Relaxed structures: In2TaNbN4

One point defect at a time was put into In2TaNbN4: In-on-Nb antisite; In vacancy; C interstitial. The perfect cell has 32 atoms. Its lattice was held, and the atoms relaxed.

In2TaNbN4 (P-6m2), relaxed in PBEsol (VASP):
{"group": "P-6m2", "cell": {"a": 3.081, "c": 11.111}, "sites": [["In", "2g", 0, 0, 0.2491], ["N", "2h", "1/3", "2/3", 0.1204], ["N", "2i", "2/3", "1/3", 0.3797], ["Nb", "1e", "2/3", "1/3", 0], ["Ta", "1d", "1/3", "2/3", 0.5]]}

A neutral In-on-Nb antisite in In2TaNbN4 (P-6m2), 32-atom cell, relaxed in r2SCAN (VASP):
{"group": "P-6m2", "cell": {"a": 6.195, "c": 11.119}, "sites": [["In", "1e", "2/3", "1/3", 0], ["In", "2g", 0, 0, 0.2545], ["In", "6n", 0.5004, 0.0009, 0.2489], ["N", "2h", "1/3", "2/3", 0.1215], ["N", "2i", "2/3", "1/3", 0.3793], ["N", "6n", 0.1685, 0.337, 0.3796], ["N", "6n", 0.3233, 0.1617, 0.1278], ["Nb", "3j", 0.1657, 0.3313, 0], ["Ta", "1d", "1/3", "2/3", 0.5], ["Ta", "3k", 0.3341, 0.167, 0.5]]}

A neutral In-on-Nb antisite in In2TaNbN4 (P-6m2), 32-atom cell, relaxed in PBEsol (VASP):
{"group": "P-6m2", "cell": {"a": 6.162, "c": 11.111}, "sites": [["In", "1a", 0, 0, 0], ["In", "2h", "1/3", "2/3", 0.2562], ["In", "6n", 0.3322, 0.1661, 0.2484], ["N", "2g", 0, 0, 0.3814], ["N", "2i", "2/3", "1/3", 0.119], ["N", "6n", 0.1733, 0.3465, 0.1267], ["N", "6n", 0.5024, 0.0048, 0.3816], ["Nb", "3j", 0.0025, 0.5013, 0], ["Ta", "1f", "2/3", "1/3", 0.5], ["Ta", "3k", 0.1664, 0.3327, 0.5]]}

A neutral In vacancy in In2TaNbN4 (P-6m2), 32-atom cell, relaxed in r2SCAN (VASP):
{"group": "P3m1", "cell": {"a": 6.195, "c": 11.119}, "sites": [["In", "1b", "1/3", "2/3", 0.7512], ["In", "3d", 0.333, 0.1665, 0.2482], ["In", "3d", 0.3333, 0.1666, 0.7516], ["N", "1a", 0, 0, 0.3793], ["N", "1a", 0, 0, 0.6184], ["N", "1c", "2/3", "1/3", 0.1231], ["N", "1c", "2/3", "1/3", 0.8798], ["N", "3d", 0.002, 0.501, 0.6216], ["N", "3d", 0.1599, 0.3198, 0.1136], ["N", "3d", 0.168, 0.336, 0.8773], ["N", "3d", 0.5072, 0.0143, 0.3877], ["Nb", "1a", 0, 0, 0.9973], ["Nb", "3d", 0.0068, 0.5034, 0.0042], ["Ta", "1c", "2/3", "1/3", 0.5022], ["Ta", "3d", 0.1708, 0.3415, 0.4956]]}

A neutral In vacancy in In2TaNbN4 (P-6m2), 32-atom cell, relaxed in PBEsol (VASP):
{"group": "P3m1", "cell": {"a": 6.162, "c": 11.111}, "sites": [["In", "1a", 0, 0, 0.7512], ["In", "3d", 0.5, 0, 0.7516], ["In", "3d", 0.5002, 0.0003, 0.2482], ["N", "1b", "1/3", "2/3", 0.12], ["N", "1b", "1/3", "2/3", 0.8824], ["N", "1c", "2/3", "1/3", 0.3818], ["N", "1c", "2/3", "1/3", 0.6165], ["N", "3d", 0.1652, 0.3304, 0.62], ["N", "3d", 0.1735, 0.3471, 0.3884], ["N", "3d", 0.3297, 0.1649, 0.8794], ["N", "3d", 0.3465, 0.1733, 0.1123], ["Nb", "1c", "2/3", "1/3", 0.9966], ["Nb", "3d", 0.1636, 0.3273, 0.0041], ["Ta", "1b", "1/3", "2/3", 0.503], ["Ta", "3d", 0.3265, 0.1632, 0.4957]]}

A neutral C interstitial in In2TaNbN4 (P-6m2), 32-atom cell, relaxed in r2SCAN (VASP):
33
Lattice="6.1946 0 0 -3.0973 5.3647 0 0 0 11.1188" pbc="T T T"
Nb 3.072 1.763 0.002
N 1.472 0.885 1.305
N 4.693 0.863 1.34
N 0.039 3.53 1.321
N 3.057 3.557 1.356
In -1.44 2.675 2.622
In 0.048 5.247 2.616
In 1.569 2.596 2.789
In -3.056 5.298 2.864
C 2.798 1.2 4.201
N 3.544 2.315 4.248
N -0.018 1.739 4.277
N 1.591 4.358 4.276
N -1.643 4.494 4.412
Ta 4.61 0.865 5.577
Ta -0.021 3.551 5.577
Ta 1.416 0.84 5.674
Ta 3.062 3.646 5.674
N -0.104 1.818 6.978
N 3.053 1.774 6.969
N -1.559 4.432 7.019
N 1.452 4.478 6.972
In 1.506 2.671 8.357
In 4.603 2.662 8.397
In -0.034 5.356 8.386
In 3.054 5.354 8.372
N 1.522 0.875 9.748
N 4.628 0.864 9.763
N -0.01 3.559 9.76
N 3.067 3.557 9.76
Nb -0.008 1.751 11.09
Nb 1.555 4.447 11.108
Nb -1.578 4.454 11.104

A neutral C interstitial in In2TaNbN4 (P-6m2), 32-atom cell, relaxed in PBEsol (VASP):
33
Lattice="6.162 0 0 -3.081 5.3364 0 0 0 11.1108" pbc="T T T"
N 1.464 0.884 1.266
N 4.669 0.865 1.306
N 0.033 3.514 1.271
N 3.041 3.541 1.317
In -1.427 2.665 2.608
In 0.05 5.222 2.597
In 1.553 2.587 2.776
In -3.033 5.269 2.872
C 2.778 1.194 4.196
N 3.54 2.298 4.248
N -0.016 1.725 4.328
N 1.582 4.333 4.318
N -1.641 4.475 4.449
Ta 4.586 0.856 5.577
Ta -0.031 3.537 5.576
Ta 1.413 0.832 5.687
Ta 3.049 3.615 5.685
N 3.039 1.76 6.945
N -0.111 1.809 6.959
N -1.544 4.4 7.007
N 1.438 4.451 6.952
In 4.578 2.646 8.399
In 1.497 2.656 8.353
In -0.032 5.328 8.384
In 3.038 5.324 8.369
N 1.517 0.871 9.756
N 4.602 0.86 9.775
N -0.008 3.544 9.768
N 3.05 3.538 9.771
Nb -0.009 1.745 11.072
Nb 3.056 1.755 11.109
Nb -1.569 4.432 11.09
Nb 1.546 4.427 11.096
